Relaxed structures: RuZnB4

Films of RuZnB4 with (110) faces were cut to different thicknesses. Each has the bulk's composition, and bare surfaces. Indices refer to the conventional cell of the ordered crystal (Pmm2). The in-plane lattice was held at the bulk's, and all atoms relaxed.

The (110) surface of RuZnB4 (Pmm2), 4.9 Å film, relaxed in PBE (VASP):
12
Lattice="4.0713 0 0 0 5.5566 0 0 0 16.36" pbc="T T F"
Zn 3.589 1.696 6.619
B 2.585 5.326 6.77
B 2.592 3.689 6.886
Ru 0.524 4.488 6.908
B 1.468 2.547 7.339
B 1.457 0.829 7.522
B 1.457 3.526 8.838
B 1.468 1.808 9.021
B 2.592 0.666 9.473
Ru 0.524 5.423 9.452
B 2.585 4.586 9.589
Zn 3.589 2.659 9.741

The (110) surface of RuZnB4 (Pmm2), 7.3 Å film, relaxed in PBE (VASP):
18
Lattice="4.0713 0 0 0 5.5566 0 0 0 18.8027" pbc="T T F"
B 2.727 3.343 6.622
Zn 3.69 1.371 6.768
B 1.611 2.166 6.787
B 2.727 4.935 6.922
Ru 0.699 4.097 7.017
B 1.605 0.583 7.302
B 2.271 0.894 8.94
B 1.197 3.692 9.037
Ru 0.308 0.125 9.401
Zn 3.279 2.903 9.401
B 1.197 2.115 9.766
B 2.271 4.913 9.863
B 1.605 5.223 11.501
Ru 0.699 1.709 11.785
B 2.727 0.872 11.881
B 1.611 3.641 12.016
Zn 3.69 4.435 12.034
B 2.727 2.463 12.181

The (110) surface of RuZnB4 (Pmm2), 9.8 Å film, relaxed in PBE (VASP):
24
Lattice="4.0713 0 0 0 5.5566 0 0 0 21.2454" pbc="T T F"
Zn 3.989 1.172 6.573
B 3.017 3.104 6.741
B 3.006 4.726 6.839
B 1.855 0.335 7.144
Ru 0.91 3.948 7.137
B 1.928 1.956 7.171
B 2.077 1.046 8.83
B 2.179 4.901 8.836
B 1.095 3.625 9.202
Ru 0.163 0.026 9.437
Zn 3.164 2.842 9.514
B 1.046 2.031 9.866
B 1.046 5.227 11.38
Zn 3.164 4.416 11.732
Ru 0.163 1.675 11.808
B 1.095 3.632 12.043
B 2.077 0.655 12.416
B 2.179 2.357 12.41
B 1.855 1.366 14.101
Ru 0.91 3.31 14.108
B 1.928 5.302 14.075
B 3.006 2.532 14.407
B 3.017 4.154 14.505
Zn 3.989 0.529 14.673
